Trigonal Re3FeSi4 from first principles

Re3FeSi4 was built from Mn3FeSi4 (R3; itself made from MnSi by substitution) by replacing Mn by Re.

VASP relaxed the cell in PBE, with PBE PAW potentials (Si, Fe, Re), a 500 eV cutoff, Gaussian smearing of 0.1 eV. That geometry also served for rSCAN (GPAW). A copy was also relaxed with the machine-learned potential PET-OMat-S.

Computing times, on virtual CPUs of a shared server
Method | k-points | One run
PBE (VASP) | 8×8×8 | not given
rSCAN (GPAW) | 8×8×8 | 5.5 min on 4 CPUs
PET-OMat-S | n/a | under 1 s on 1 CPU
One run is the wall time to compute the 8-atom cell from scratch, at fixed geometry with those k-points, plus any analysis of its bands, orbitals and charges, which differs between methods.

The density of states is a broadened average over interpolated bands, and can be 20% or more from the value at the Fermi level itself. The properties listed below are for a state with no moment on Fe.

Property | Method and value
Formation energy (eV/atom) | PBE gives −0.326, PET-OMat-S gives −0.306
Volume per atom (Å³) | PBE gives 13.24, PET-OMat-S gives 13.28
Bulk modulus (GPa) | PET-OMat-S gives 226
Density of states at E_F (states/eV per atom) | PBE gives 0.59, rSCAN gives 0.50

It has no band gap in PBE, and the states at the Fermi level are mainly Re d and Fe d.

At 0 K, PET-OMat-S finds no imaginary vibration in a supercell of 64 atoms.

The crystal is trigonal (R3). Its primitive cell in JSON:
{"lattice_angstrom": [[2.7175, 1.9364, 3.3539], [2.7175, -3.8728, 0.0], [2.7175, 1.9364, -3.3539]], "species": ["Si", "Si", "Si", "Si", "Re", "Re", "Re", "Fe"], "fractional": [[0.6462, 0.8281, 0.1643], [0.8281, 0.1643, 0.6462], [0.1643, 0.6462, 0.8281], [0.3582, 0.3582, 0.3582], [0.3641, 0.1337, 0.8689], [0.1337, 0.8689, 0.3641], [0.8689, 0.3641, 0.1337], [0.6365, 0.6365, 0.6365]]}